Relaxed structures: Sr2RhAuN

In Sr2RhAuN, a fraction x of the N atoms was replaced by C. Every composition used one cell of 10 atoms with 2 of these sites, and the atoms and the lattice relaxed.

Sr2RhAuN (P4/mmm), relaxed in PBEsol (our DFT code):
{"group": "P4/mmm", "cell": {"a": 5.316, "c": 3.757}, "sites": [["Au", "1c", 0.5, 0.5, 0], ["N", "1b", 0, 0, 0.5], ["Rh", "1a", 0, 0, 0], ["Sr", "2e", 0, 0.5, 0.5]]}

Sr2RhAuN (P4/mmm), relaxed in GAM (VASP):
{"group": "P4/mmm", "cell": {"a": 5.533, "c": 3.847}, "sites": [["Au", "1c", 0.5, 0.5, 0], ["N", "1b", 0, 0, 0.5], ["Rh", "1a", 0, 0, 0], ["Sr", "2e", 0, 0.5, 0.5]]}

Sr2RhAuN (P4/mmm), relaxed in HSE06 (our DFT code):
{"group": "P4/mmm", "cell": {"a": 5.412, "c": 3.759}, "sites": [["Au", "1c", 0.5, 0.5, 0], ["N", "1b", 0, 0, 0.5], ["Rh", "1a", 0, 0, 0], ["Sr", "2e", 0, 0.5, 0.5]]}

Sr2RhAuN (P4/mmm), relaxed in HISS+SOC (our DFT code):
{"group": "P4/mmm", "cell": {"a": 5.405, "c": 3.747}, "sites": [["Au", "1c", 0.5, 0.5, 0], ["N", "1b", 0, 0, 0.5], ["Rh", "1a", 0, 0, 0], ["Sr", "2e", 0, 0.5, 0.5]]}

Sr4Rh2Au2CN (I4/mmm), relaxed in PBEsol (our DFT code):
{"group": "I4/mmm", "cell": {"a": 7.549, "c": 7.604}, "sites": [["Au", "4d", 0, 0.5, 0.25], ["C", "2a", 0, 0, 0], ["N", "2b", 0, 0, 0.5], ["Rh", "4e", 0, 0, 0.2435], ["Sr", "8h", 0.2464, 0.2464, 0.5]]}

Sr4Rh2Au2CN (I4/mmm), relaxed in GAM (VASP):
{"group": "I4/mmm", "cell": {"a": 7.85, "c": 7.787}, "sites": [["Au", "4d", 0, 0.5, 0.25], ["C", "2b", 0, 0, 0.5], ["N", "2a", 0, 0, 0], ["Rh", "4e", 0, 0, 0.2625], ["Sr", "8h", 0.244, 0.244, 0]]}

Sr4Rh2Au2CN (I4/mmm), relaxed in HSE06 (our DFT code):
{"group": "I4/mmm", "cell": {"a": 7.675, "c": 7.635}, "sites": [["Au", "4d", 0, 0.5, 0.25], ["C", "2b", 0, 0, 0.5], ["N", "2a", 0, 0, 0], ["Rh", "4e", 0, 0, 0.2588], ["Sr", "8h", 0.2458, 0.2458, 0]]}

Sr4Rh2Au2CN (I4/mmm), relaxed in HISS+SOC (our DFT code):
{"group": "I4/mmm", "cell": {"a": 7.66, "c": 7.617}, "sites": [["Au", "4d", 0, 0.5, 0.25], ["C", "2b", 0, 0, 0.5], ["N", "2a", 0, 0, 0], ["Rh", "4e", 0, 0, 0.2599], ["Sr", "8h", 0.2454, 0.2454, 0]]}

Sr2RhAuC (P4/mmm), relaxed in r2SCAN (our DFT code):
{"group": "P4/mmm", "cell": {"a": 5.476, "c": 3.841}, "sites": [["Au", "1c", 0.5, 0.5, 0], ["C", "1b", 0, 0, 0.5], ["Rh", "1a", 0, 0, 0], ["Sr", "2e", 0, 0.5, 0.5]]}

Sr2RhAuC (P4/mmm), relaxed in PBEsol (our DFT code):
{"group": "P4/mmm", "cell": {"a": 5.398, "c": 3.821}, "sites": [["Au", "1c", 0.5, 0.5, 0], ["C", "1b", 0, 0, 0.5], ["Rh", "1a", 0, 0, 0], ["Sr", "2e", 0, 0.5, 0.5]]}

Sr2RhAuC (P4/mmm), relaxed in GAM (VASP):
{"group": "P4/mmm", "cell": {"a": 5.619, "c": 3.877}, "sites": [["Au", "1c", 0.5, 0.5, 0], ["C", "1b", 0, 0, 0.5], ["Rh", "1a", 0, 0, 0], ["Sr", "2e", 0, 0.5, 0.5]]}

Sr2RhAuC (P4/mmm), relaxed in HSE06 (our DFT code):
{"group": "P4/mmm", "cell": {"a": 5.503, "c": 3.827}, "sites": [["Au", "1c", 0.5, 0.5, 0], ["C", "1b", 0, 0, 0.5], ["Rh", "1a", 0, 0, 0], ["Sr", "2e", 0, 0.5, 0.5]]}

Sr2RhAuC (P4/mmm), relaxed in HISS+SOC (our DFT code):
{"group": "P4/mmm", "cell": {"a": 5.502, "c": 3.812}, "sites": [["Au", "1c", 0.5, 0.5, 0], ["C", "1b", 0, 0, 0.5], ["Rh", "1a", 0, 0, 0], ["Sr", "2e", 0, 0.5, 0.5]]}
